Relaxed structures: NbIrSi

Films of NbIrSi with (100) faces were cut to different thicknesses. Each has the bulk's composition, and bare surfaces. The in-plane lattice was held at the bulk's, and all atoms relaxed.

The (100) surface of NbIrSi (Pnma), 6.4 Å film, relaxed in PBEsol (GPAW):
12
Lattice="3.7813 0 0 0 7.265 0 0 0 19.158" pbc="T T F"
Si 2.836 2.81 6.541
Ir 0.945 4.07 7.189
Nb 0.945 1.312 7.82
Nb 2.836 5.943 8.163
Ir 2.836 3.143 8.979
Si 0.945 4.516 9.532
Si 2.836 0.884 9.626
Ir 0.945 6.776 10.179
Nb 0.945 2.311 10.995
Nb 2.836 4.944 11.338
Ir 2.836 0.438 11.969
Si 0.945 6.443 12.617

The (100) surface of NbIrSi (Pnma), 12.8 Å film, relaxed in PBEsol (GPAW):
24
Lattice="3.7813 0 0 0 7.265 0 0 0 25.5517" pbc="T T F"
Si 2.836 2.789 6.546
Ir 0.945 4.056 7.159
Nb 0.945 1.285 7.824
Nb 2.836 5.97 8.153
Ir 2.836 3.156 8.978
Si 0.945 4.557 9.478
Si 2.836 0.883 9.657
Ir 0.945 6.805 10.239
Nb 0.945 2.368 11.025
Nb 2.836 4.895 11.343
Ir 2.836 0.461 12.086
Si 0.945 6.365 12.658
Si 2.836 2.732 12.894
Ir 0.945 4.094 13.466
Nb 0.945 1.262 14.209
Nb 2.836 6.001 14.527
Ir 2.836 3.173 15.313
Si 0.945 4.515 15.895
Si 2.836 0.925 16.074
Ir 0.945 6.789 16.574
Nb 0.945 2.338 17.399
Nb 2.836 4.917 17.728
Ir 2.836 0.423 18.393
Si 0.945 6.421 19.006
